Relaxed structures: K4Ta3BiO12

In K4Ta3BiO12, one Ta atom in 6 was replaced by Ti, Nb or Mo. All runs used one cell of 40 atoms, in which the atoms and the lattice relaxed.

K4Ta3BiO12 (Im-3m), relaxed in BEEF-vdW (VASP):
{"group": "Im-3m", "cell": {"a": 8.169}, "sites": [["Bi", "2a", 0, 0, 0], ["K", "8c", 0.25, 0.25, 0.25], ["O", "12d", 0, 0.25, 0.5], ["O", "12e", 0, 0, 0.258], ["Ta", "6b", 0, 0, 0.5]]}

K4Ta3BiO12 (Im-3m), relaxed in r2SCAN+D3(BJ)-ATM (our DFT code):
{"group": "Im-3m", "cell": {"a": 8.042}, "sites": [["Bi", "2a", 0, 0, 0], ["K", "8c", 0.25, 0.25, 0.25], ["O", "12d", 0, 0.25, 0.5], ["O", "12e", 0, 0, 0.2568], ["Ta", "6b", 0, 0, 0.5]]}

Ti substituting for Ta in K4Ta3BiO12 (Im-3m), 1 in 6, spin-polarized, relaxed in r2SCAN (our DFT code):
{"group": "P4/mmm", "cell": {"a": 8.054, "c": 8.035}, "sites": [["Bi", "1a", 0, 0, 0], ["Bi", "1d", 0.5, 0.5, 0.5], ["K", "8r", 0.2474, 0.2474, 0.2528], ["O", "2g", 0, 0, 0.2581], ["O", "2h", 0.5, 0.5, 0.2432], ["O", "4i", 0, 0.5, 0.2496], ["O", "4l", 0, 0.2577, 0], ["O", "4m", 0, 0.2511, 0.5], ["O", "4n", 0.25, 0.5, 0], ["O", "4o", 0.2435, 0.5, 0.5], ["Ta", "1c", 0.5, 0.5, 0], ["Ta", "2e", 0, 0.5, 0.5], ["Ta", "2f", 0, 0.5, 0], ["Ti", "1b", 0, 0, 0.5]]}

Ti substituting for Ta in K4Ta3BiO12 (Im-3m), 1 in 6, spin-polarized, relaxed in PBEsol (our DFT code):
{"group": "P4/mmm", "cell": {"a": 8.048, "c": 8.029}, "sites": [["Bi", "1a", 0, 0, 0], ["Bi", "1d", 0.5, 0.5, 0.5], ["K", "8r", 0.2471, 0.2471, 0.2531], ["O", "2g", 0, 0, 0.2591], ["O", "2h", 0.5, 0.5, 0.2427], ["O", "4i", 0, 0.5, 0.2495], ["O", "4l", 0, 0.258, 0], ["O", "4m", 0, 0.2509, 0.5], ["O", "4n", 0.25, 0.5, 0], ["O", "4o", 0.2431, 0.5, 0.5], ["Ta", "1c", 0.5, 0.5, 0], ["Ta", "2e", 0, 0.5, 0.5], ["Ta", "2f", 0, 0.5, 0], ["Ti", "1b", 0, 0, 0.5]]}

Ti substituting for Ta in K4Ta3BiO12 (Im-3m), 1 in 6, spin-polarized, relaxed in BEEF-vdW (VASP):
{"group": "P4/mmm", "cell": {"a": 8.172, "c": 8.149}, "sites": [["Bi", "1a", 0, 0, 0], ["Bi", "1d", 0.5, 0.5, 0.5], ["K", "8r", 0.2474, 0.2474, 0.2528], ["O", "2g", 0, 0, 0.2591], ["O", "2h", 0.5, 0.5, 0.242], ["O", "4i", 0, 0.5, 0.2494], ["O", "4l", 0, 0.2589, 0], ["O", "4m", 0, 0.2519, 0.5], ["O", "4n", 0.2501, 0.5, 0], ["O", "4o", 0.2425, 0.5, 0.5], ["Ta", "1c", 0.5, 0.5, 0], ["Ta", "2e", 0, 0.5, 0.5], ["Ta", "2f", 0, 0.5, 0], ["Ti", "1b", 0, 0, 0.5]]}

Ti substituting for Ta in K4Ta3BiO12 (Im-3m), 1 in 6, spin-polarized, relaxed in r2SCAN+D3(BJ)-ATM (our DFT code):
{"group": "P4/mmm", "cell": {"a": 8.038, "c": 8.02}, "sites": [["Bi", "1a", 0, 0, 0], ["Bi", "1d", 0.5, 0.5, 0.5], ["K", "8r", 0.2474, 0.2474, 0.2526], ["O", "2g", 0, 0, 0.2582], ["O", "2h", 0.5, 0.5, 0.2433], ["O", "4i", 0, 0.5, 0.2496], ["O", "4l", 0, 0.2575, 0], ["O", "4m", 0, 0.2509, 0.5], ["O", "4n", 0.25, 0.5, 0], ["O", "4o", 0.2436, 0.5, 0.5], ["Ta", "1c", 0.5, 0.5, 0], ["Ta", "2e", 0, 0.5, 0.5], ["Ta", "2f", 0, 0.5, 0], ["Ti", "1b", 0, 0, 0.5]]}

Nb substituting for Ta in K4Ta3BiO12 (Im-3m), 1 in 6, relaxed in r2SCAN (our DFT code):
{"group": "P4/mmm", "cell": {"a": 8.059, "c": 8.057}, "sites": [["Bi", "1a", 0, 0, 0], ["Bi", "1d", 0.5, 0.5, 0.5], ["K", "8r", 0.2498, 0.2498, 0.2502], ["Nb", "1b", 0, 0, 0.5], ["O", "2g", 0, 0, 0.2569], ["O", "2h", 0.5, 0.5, 0.2431], ["O", "4i", 0, 0.5, 0.25], ["O", "4l", 0, 0.257, 0], ["O", "4m", 0, 0.2503, 0.5], ["O", "4n", 0.25, 0.5, 0], ["O", "4o", 0.2431, 0.5, 0.5], ["Ta", "1c", 0.5, 0.5, 0], ["Ta", "2e", 0, 0.5, 0.5], ["Ta", "2f", 0, 0.5, 0]]}

Nb substituting for Ta in K4Ta3BiO12 (Im-3m), 1 in 6, relaxed in PBEsol (our DFT code):
{"group": "P4/mmm", "cell": {"a": 8.054, "c": 8.051}, "sites": [["Bi", "1a", 0, 0, 0], ["Bi", "1d", 0.5, 0.5, 0.5], ["K", "8r", 0.2498, 0.2498, 0.2503], ["Nb", "1b", 0, 0, 0.5], ["O", "2g", 0, 0, 0.2576], ["O", "2h", 0.5, 0.5, 0.2426], ["O", "4i", 0, 0.5, 0.25], ["O", "4l", 0, 0.2574, 0], ["O", "4m", 0, 0.2501, 0.5], ["O", "4n", 0.25, 0.5, 0], ["O", "4o", 0.2426, 0.5, 0.5], ["Ta", "1c", 0.5, 0.5, 0], ["Ta", "2e", 0, 0.5, 0.5], ["Ta", "2f", 0, 0.5, 0]]}

Nb substituting for Ta in K4Ta3BiO12 (Im-3m), 1 in 6, relaxed in BEEF-vdW (VASP):
{"group": "P4/mmm", "cell": {"a": 8.171, "c": 8.167}, "sites": [["Bi", "1a", 0, 0, 0], ["Bi", "1d", 0.5, 0.5, 0.5], ["K", "8r", 0.2498, 0.2498, 0.2503], ["Nb", "1b", 0, 0, 0.5], ["O", "2g", 0, 0, 0.2584], ["O", "2h", 0.5, 0.5, 0.242], ["O", "4i", 0, 0.5, 0.25], ["O", "4l", 0, 0.2581, 0], ["O", "4m", 0, 0.2501, 0.5], ["O", "4n", 0.25, 0.5, 0], ["O", "4o", 0.2419, 0.5, 0.5], ["Ta", "1c", 0.5, 0.5, 0], ["Ta", "2e", 0, 0.5, 0.5], ["Ta", "2f", 0, 0.5, 0]]}

Nb substituting for Ta in K4Ta3BiO12 (Im-3m), 1 in 6, relaxed in r2SCAN+D3(BJ)-ATM (our DFT code):
{"group": "P4/mmm", "cell": {"a": 8.045, "c": 8.042}, "sites": [["Bi", "1a", 0, 0, 0], ["Bi", "1d", 0.5, 0.5, 0.5], ["K", "8r", 0.2498, 0.2498, 0.2502], ["Nb", "1b", 0, 0, 0.5], ["O", "2g", 0, 0, 0.2568], ["O", "2h", 0.5, 0.5, 0.2432], ["O", "4i", 0, 0.5, 0.25], ["O", "4l", 0, 0.2569, 0], ["O", "4m", 0, 0.2503, 0.5], ["O", "4n", 0.25, 0.5, 0], ["O", "4o", 0.2432, 0.5, 0.5], ["Ta", "1c", 0.5, 0.5, 0], ["Ta", "2e", 0, 0.5, 0.5], ["Ta", "2f", 0, 0.5, 0]]}

Mo substituting for Ta in K4Ta3BiO12 (Im-3m), 1 in 6, relaxed in r2SCAN (our DFT code):
{"group": "P4/mmm", "cell": {"a": 8.088, "c": 8.094}, "sites": [["Bi", "1a", 0, 0, 0], ["Bi", "1d", 0.5, 0.5, 0.5], ["K", "8r", 0.2509, 0.2509, 0.2492], ["Mo", "1b", 0, 0, 0.5], ["O", "2g", 0, 0, 0.2683], ["O", "2h", 0.5, 0.5, 0.2392], ["O", "4i", 0, 0.5, 0.2518], ["O", "4l", 0, 0.2602, 0], ["O", "4m", 0, 0.2428, 0.5], ["O", "4n", 0.2493, 0.5, 0], ["O", "4o", 0.2377, 0.5, 0.5], ["Ta", "1c", 0.5, 0.5, 0], ["Ta", "2e", 0, 0.5, 0.5], ["Ta", "2f", 0, 0.5, 0]]}

Mo substituting for Ta in K4Ta3BiO12 (Im-3m), 1 in 6, relaxed in PBEsol (our DFT code):
{"group": "P4/mmm", "cell": {"a": 8.081, "c": 8.088}, "sites": [["Bi", "1a", 0, 0, 0], ["Bi", "1d", 0.5, 0.5, 0.5], ["K", "8r", 0.251, 0.251, 0.249], ["Mo", "1b", 0, 0, 0.5], ["O", "2g", 0, 0, 0.2685], ["O", "2h", 0.5, 0.5, 0.2391], ["O", "4i", 0, 0.5, 0.2517], ["O", "4l", 0, 0.2606, 0], ["O", "4m", 0, 0.2429, 0.5], ["O", "4n", 0.2493, 0.5, 0], ["O", "4o", 0.2376, 0.5, 0.5], ["Ta", "1c", 0.5, 0.5, 0], ["Ta", "2e", 0, 0.5, 0.5], ["Ta", "2f", 0, 0.5, 0]]}

Mo substituting for Ta in K4Ta3BiO12 (Im-3m), 1 in 6, relaxed in BEEF-vdW (VASP):
{"group": "P4/mmm", "cell": {"a": 8.203, "c": 8.208}, "sites": [["Bi", "1a", 0, 0, 0], ["Bi", "1d", 0.5, 0.5, 0.5], ["K", "8r", 0.2509, 0.2509, 0.2492], ["Mo", "1b", 0, 0, 0.5], ["O", "2g", 0, 0, 0.2694], ["O", "2h", 0.5, 0.5, 0.2381], ["O", "4i", 0, 0.5, 0.252], ["O", "4l", 0, 0.2614, 0], ["O", "4m", 0, 0.2428, 0.5], ["O", "4n", 0.2492, 0.5, 0], ["O", "4o", 0.2366, 0.5, 0.5], ["Ta", "1c", 0.5, 0.5, 0], ["Ta", "2e", 0, 0.5, 0.5], ["Ta", "2f", 0, 0.5, 0]]}

Mo substituting for Ta in K4Ta3BiO12 (Im-3m), 1 in 6, relaxed in r2SCAN+D3(BJ)-ATM (our DFT code):
{"group": "P4/mmm", "cell": {"a": 8.073, "c": 8.079}, "sites": [["Bi", "1a", 0, 0, 0], ["Bi", "1d", 0.5, 0.5, 0.5], ["K", "8r", 0.2509, 0.2509, 0.2491], ["Mo", "1b", 0, 0, 0.5], ["O", "2g", 0, 0, 0.2683], ["O", "2h", 0.5, 0.5, 0.2395], ["O", "4i", 0, 0.5, 0.2518], ["O", "4l", 0, 0.2602, 0], ["O", "4m", 0, 0.2429, 0.5], ["O", "4n", 0.2493, 0.5, 0], ["O", "4o", 0.2379, 0.5, 0.5], ["Ta", "1c", 0.5, 0.5, 0], ["Ta", "2e", 0, 0.5, 0.5], ["Ta", "2f", 0, 0.5, 0]]}
